Computed properties of Ca3PdIn3Sn2 (P-62m)

The starting structure is a calculated one from the Alexandria database (agm002331525).

Our DFT code relaxed the cell in r2SCAN, with our DFT code's soft PAW datasets, plane waves to 500 eV, Gaussian smearing of 0.1 eV. A copy was also relaxed with PBEsol (our DFT code) and the machine-learned potential SevenNet-l3i5.

Computing times, on virtual CPUs of a shared AMD EPYC server
Method | k-points | One run
r2SCAN (our DFT code) | 5×5×7 | 68 s on 1 CPU
r2SCAN (VASP) | 5×5×7 | not given
PBEsol (our DFT code) | 5×5×7 | 37 s on 1 CPU
r2SCAN+D3(BJ)-ATM (our DFT code) | 5×5×7 | 41 s on 1 CPU
HSE06 (our DFT code) | 5×5×7 | 87 s on 6 CPUs
HSE03 (our DFT code) | 5×5×7 | 73 s on 6 CPUs
SevenNet-l3i5 | n/a | under 1 s on 1 CPU
One run is the wall time to compute the 9-atom cell from scratch, at fixed geometry with those k-points, plus any analysis of its bands, orbitals and charges, which differs between methods.

The density of states is a broadened average over interpolated bands, and can be 20% or more from the value at the Fermi level itself.

The crystal is hexagonal (P-62m). Its primitive cell in JSON:
{"lattice_angstrom": [[7.6154, 0.0, 0.0], [-3.8077, 6.5951, 0.0], [0.0, 0.0, 4.5373]], "species": ["Ca", "Ca", "Ca", "Pd", "In", "In", "In", "Sn", "Sn"], "fractional": [[0.0, 0.5936, 0.0], [0.5936, 0.0, 0.0], [0.4064, 0.4064, 0.0], [0.0, 0.0, 0.0], [0.0, 0.2349, 0.5], [0.2349, 0.0, 0.5], [0.7651, 0.7651, 0.5], [0.6667, 0.3333, 0.5], [0.3333, 0.6667, 0.5]]}

At 0 K, PBEsol finds no imaginary vibration at the zone centre.

Property | Method and value
Formation energy (eV/atom) | r2SCAN gives −0.687, PBEsol gives −0.638, SevenNet-l3i5 gives −0.602
Volume per atom (Å³) | r2SCAN gives 25.32, PBEsol gives 24.59, SevenNet-l3i5 gives 26.01
Bulk modulus (GPa) | PBEsol gives 55, SevenNet-l3i5 gives 43
Density of states at E_F (states/eV per atom) | r2SCAN gives 0.27, PBEsol gives 0.29
Shear modulus (GPa) | PBEsol gives 33, SevenNet-l3i5 gives 15
Debye temperature from elasticity (K) | PBEsol gives 265, SevenNet-l3i5 gives 182

It has no band gap in r2SCAN. It has none in HSE06 or HSE03 either.